Ba8La (I4/mmm)

The starting structure is a calculated one from the Alexandria database (agm003266857).

Method
The geometry is from r2SCAN (our DFT code, 500 eV cutoff) under symmetry constraints. Single-point runs followed with the hybrid HSE06 (our DFT code). Values from PBEsol (our DFT code) and the machine-learned potential MACE-MPA-0 follow a separate relaxation.

Computing times, on virtual CPUs of a shared Intel Xeon server
Method | k-points | One run
r2SCAN (our DFT code) | 5×5×5 | 2.4 min on 1 CPU
r2SCAN (VASP) | 5×5×5 | not given
PBEsol (our DFT code) | 5×5×5 | 83 s on 1 CPU
r2SCAN+SOC (our DFT code) | 5×5×5 | 3.6 min on 2 CPUs
HSE06 (our DFT code) | 5×5×5 | 2.5 min on 8 CPUs
MACE-MPA-0 | n/a | under 1 s on 1 CPU
One run is the wall time to compute the 9-atom cell from scratch, at fixed geometry with those k-points, plus any analysis of its bands, orbitals and charges, which differs between methods.

HSE06 tends to make a metal's bands too wide and its moments too large, so a GGA is often nearer to measurement. The density of states is a broadened average over interpolated bands, and can be 20% or more from the value at the Fermi level itself.

Structure
data_Ba8La
_symmetry_space_group_name_H-M 'I4/mmm'
_symmetry_Int_Tables_number 139
_cell_length_a 12.992
_cell_length_b 12.992
_cell_length_c 6.528
_cell_angle_alpha 90
_cell_angle_beta 90
_cell_angle_gamma 90
loop_
_atom_site_label
_atom_site_fract_x
_atom_site_fract_y
_atom_site_fract_z
Ba1 0.3401 0.3401 0
Ba2 0 0.3252 0
La1 0 0 0

Properties
Property | r2SCAN | HSE06 | PBEsol | MACE-MPA-0
Formation energy (eV/atom) | 0.108 | n/a | 0.081 | 0.076
Volume per atom (Å³) | 61.22 | n/a | 53.75 | 58.62
Bulk modulus (GPa) | n/a | n/a | 9 | 12
Density of states at E_F (states/eV per atom) | 1.68 | 1.39 | 1.66 | n/a
Shear modulus (GPa) | n/a | n/a | 6 | 6
Debye temperature from elasticity (K) | n/a | n/a | 104 | 107
Highest phonon at Γ (cm⁻¹) | n/a | n/a | 69 | 75

It has no band gap in r2SCAN, and the states at the Fermi level are mainly Ba d and La d. It has none in HSE06 either.

Stability
At 0 K, PBEsol finds no imaginary vibration at the zone centre. In r2SCAN it is unstable against its elements.